Relaxed structures: Ba2FeNbO6

In Ba2FeNbO6, one Ba atom in 6 was replaced by Ca, Sc or Pb. All runs used one cell of 30 atoms, in which the atoms and the lattice relaxed.

Ca substituting for Ba in Ba2FeNbO6 (P4/mmm), 1 in 6, spin-polarized, not the ground state, relaxed in PBEsol:
{"group": "Cmm2", "cell": {"a": 5.617, "b": 16.83, "c": 8.147}, "sites": [["Ba", "2a", 0, 0, 0.2356], ["Ba", "4e", 0, 0.3337, 0.2286], ["Ba", "4e", 0, 0.3343, 0.7679], ["Ca", "2a", 0, 0, 0.8155], ["Fe", "2b", 0, 0.5, 0.9972], ["Fe", "4e", 0, 0.1667, 0.9968], ["Nb", "2b", 0, 0.5, 0.5016], ["Nb", "4e", 0, 0.1655, 0.5014], ["O", "2b", 0, 0.5, 0.2573], ["O", "2b", 0, 0.5, 0.7403], ["O", "4c", 0.25, 0.25, 0.5033], ["O", "4c", 0.25, 0.25, 0.9973], ["O", "4e", 0, 0.1621, 0.741], ["O", "4e", 0, 0.1669, 0.2588], ["O", "8f", 0.2449, 0.081, 0.9936], ["O", "8f", 0.2482, 0.4164, 0.497]]}

Sc substituting for Ba in Ba2FeNbO6 (P4/mmm), 1 in 6, spin-polarized, not the ground state, relaxed in PBEsol:
{"group": "Cmm2", "cell": {"a": 5.625, "b": 16.834, "c": 8.226}, "sites": [["Ba", "2a", 0, 0, 0.2553], ["Ba", "4e", 0, 0.3336, 0.2298], ["Ba", "4e", 0, 0.335, 0.7636], ["Fe", "2b", 0, 0.5, 0.9987], ["Fe", "4e", 0, 0.17, 0.9944], ["Nb", "2b", 0, 0.5, 0.5025], ["Nb", "4e", 0, 0.1656, 0.5004], ["O", "2b", 0, 0.5, 0.2545], ["O", "2b", 0, 0.5, 0.7364], ["O", "4c", 0.25, 0.25, 0.5013], ["O", "4c", 0.25, 0.25, 0.9959], ["O", "4e", 0, 0.163, 0.7368], ["O", "4e", 0, 0.1669, 0.2588], ["O", "8f", 0.2317, 0.0778, 0.9871], ["O", "8f", 0.2463, 0.416, 0.4928], ["Sc", "2a", 0, 0, 0.8712]]}

Pb substituting for Ba in Ba2FeNbO6 (P4/mmm), 1 in 6, spin-polarized, not the ground state, relaxed in PBEsol:
{"group": "Cmm2", "cell": {"a": 5.631, "b": 16.896, "c": 8.17}, "sites": [["Ba", "2a", 0, 0, 0.2362], ["Ba", "4e", 0, 0.3335, 0.2313], ["Ba", "4e", 0, 0.3345, 0.7674], ["Fe", "2b", 0, 0.5, 0.0005], ["Fe", "4e", 0, 0.1684, 0.9992], ["Nb", "2b", 0, 0.5, 0.502], ["Nb", "4e", 0, 0.1657, 0.5008], ["O", "2b", 0, 0.5, 0.2578], ["O", "2b", 0, 0.5, 0.7393], ["O", "4c", 0.25, 0.25, 0.4991], ["O", "4c", 0.25, 0.25, 0.9994], ["O", "4e", 0, 0.167, 0.2584], ["O", "4e", 0, 0.1675, 0.7397], ["O", "8f", 0.2456, 0.0821, 0.9963], ["O", "8f", 0.2469, 0.4157, 0.4958], ["Pb", "2a", 0, 0, 0.805]]}
